Relaxed structures: Ni6TlAlN2

The amount of Zn in Ni6TlAlN2 was varied, by putting it in place of one Ni atom (12-fold site) in cells of 20 and 10 atoms. In each cell the atoms and the lattice relaxed.

Zn substituting for Ni (12-fold site) in Ni6TlAlN2 (P4/mmm), 8.33% Zn, relaxed in PBEsol:
20
Lattice="-3.8022 3.8182 0 -3.8022 -3.8182 0 3.8022 0 7.6878" pbc="T T T"
Ni -5.703 -1.874 0.001
Ni -5.703 1.874 0.001
Ni -3.802 -1.909 1.677
Zn -5.703 0 1.68
Ni -3.802 1.909 1.677
Ni -1.901 0 1.752
N -1.901 -1.846 1.962
N -1.901 1.846 1.962
Ni -1.901 -1.933 3.887
Tl -3.767 0 3.878
Tl -0.035 0 3.878
Ni -1.901 1.933 3.887
N -1.901 -1.903 5.783
N -1.901 1.903 5.783
Ni 1.901 0 5.891
Ni 0 -1.909 5.999
Ni -1.901 0 5.953
Ni 0 1.909 5.999
Al 0.108 0 7.615
Al 3.695 0 7.615

Zn substituting for Ni (12-fold site) in Ni6TlAlN2 (P4/mmm), 16.7% Zn, relaxed in PBEsol:
10
Lattice="3.67 0 0 0 3.6868 0 0 0 8.5627" pbc="T T T"
Ni 0 1.843 1.606
Zn 1.835 0 1.735
N 1.835 1.843 2.593
Tl 0 0 4.317
Ni 1.835 1.843 4.531
N 1.835 1.843 6.417
Ni 1.835 0 6.641
Ni 0 1.843 6.727
Al 0 0 8.411
Ni 1.835 1.843 8.4
